Orthorhombic NbW3 from first principles

The starting structure is that of W (Pm-3n), with 1/4 of the W replaced by Nb in one ordered arrangement.

Structure relaxed by r2SCAN in the program VASP. Relaxed separately: the machine-learned potential PET-MAD-S 1.6 and PBEsol (VASP).

Computing times, on virtual CPUs of a shared server
Method | k-points | One run
r2SCAN (VASP) | 7×7×7 | not given
r2SCAN (GPAW) | 7×7×7 | 3.5 min on 8 CPUs
PBEsol (VASP) | 7×7×7 | not given
r2SCAN+rVV10 (VASP) | 7×7×7 | not given
PET-MAD-S 1.6 | n/a | under 1 s on 1 CPU
One run is the wall time to compute the 8-atom cell from scratch, at fixed geometry with those k-points, plus any analysis of its bands, orbitals and charges, which differs between methods.

The density of states is a broadened average over interpolated bands, and can be 20% or more from the value at the Fermi level itself.

Orthorhombic, Ama2 (No. 40), with a = 5.120 Å, b = 7.212 Å, c = 7.215 Å
Nb 4b (1/4, 0.124, 0.126)
W 4b (1/4, 0.373, 0.376), 4a (0, 0, 0.498), 4b (1/4, 0.245, 3/4)

At 0 K, PET-MAD-S 1.6 finds no imaginary vibration in a supercell of 64 atoms. In r2SCAN it is unstable against its elements.

Method | Formation energy (eV/atom) | Volume per atom (Å³) | Bulk modulus (GPa) | Density of states at E_F (states/eV per atom)
r2SCAN | 0.082 | 16.65 | n/a | 0.63
PET-MAD-S 1.6 | 0.074 | 16.68 | 218 | n/a
PBEsol | 0.091 | 16.28 | n/a | 0.64

It has no band gap in r2SCAN, and the states at the Fermi level are mainly W d.